Computed properties of ZnAl2HfO6 (P-3m1)

ZnAl2HfO6 was modelled from ZnAl2SnO6 (P-3m1; itself made from InAlO3 by substitution) by replacing Sn by Hf.

How was it computed?
PBE+D3(BJ): plane-wave DFT (VASP), gave the structure
HSE06: hybrid DFT (VASP), at the PBE+D3(BJ) geometry
MACE-MPA-0+D3(BJ): machine-learned potential, relaxed for itself

Computing times, on virtual CPUs of a shared server
Method | k-points | One run
PBE+D3(BJ) (VASP) | 10×10×2 | 64 s on 1 CPU
r2SCAN+rVV10 (VASP) | 10×10×2 | 8.2 min on 2 CPUs
HSE06 (VASP) | 6×6×1 | 8.2 min on 2 CPUs
MACE-MPA-0+D3(BJ) | n/a | under 1 s on 1 CPU
One run is the wall time to compute the 10-atom cell from scratch, at fixed geometry with those k-points, plus any analysis of its bands, orbitals and charges, which differs between methods.

A machine-learned potential finds that this structure, once disturbed, distorts and gains at least 33 meV per atom.

Where are the atoms?
The crystal is trigonal, P-3m1 (No. 164), with a = 3.131 Å, c = 13.271 Å. Its sites are O 2c (0, 0, 0.2467), 2d (2/3, 1/3, 0.0753), 2d (2/3, 1/3, 0.4155); Al 2d (2/3, 1/3, 0.2868); Zn 1b (0, 0, 1/2); Hf 1a (0, 0, 0). Hf has 6 O at 2.07 Å; Al has 4 O at 1.71 to 1.88 Å; Zn has 6 O at 2.13 Å.

What is known of its stability?
At 0 K, PBE+D3(BJ) finds no imaginary vibration at the zone centre.

What does the calculation predict?
Property | Method and value
Band gap (eV) | PBE+D3(BJ) gives 1.08, HSE06 gives 2.62
Formation energy (eV/atom) | PBE+D3(BJ) gives −2.690, MACE-MPA-0+D3(BJ) gives −2.872
Volume per atom (Å³) | PBE+D3(BJ) gives 11.26, MACE-MPA-0+D3(BJ) gives 11.22
Bulk modulus (GPa) | MACE-MPA-0+D3(BJ) gives 130
Harmonic-mean electron mass (m_e) | PBE+D3(BJ) gives 1.564
Harmonic-mean hole mass (m_e) | PBE+D3(BJ) gives 1.66

In PBE+D3(BJ) the gap is indirect; the valence edge is mainly O p and Zn d; the conduction edge is mainly Hf d.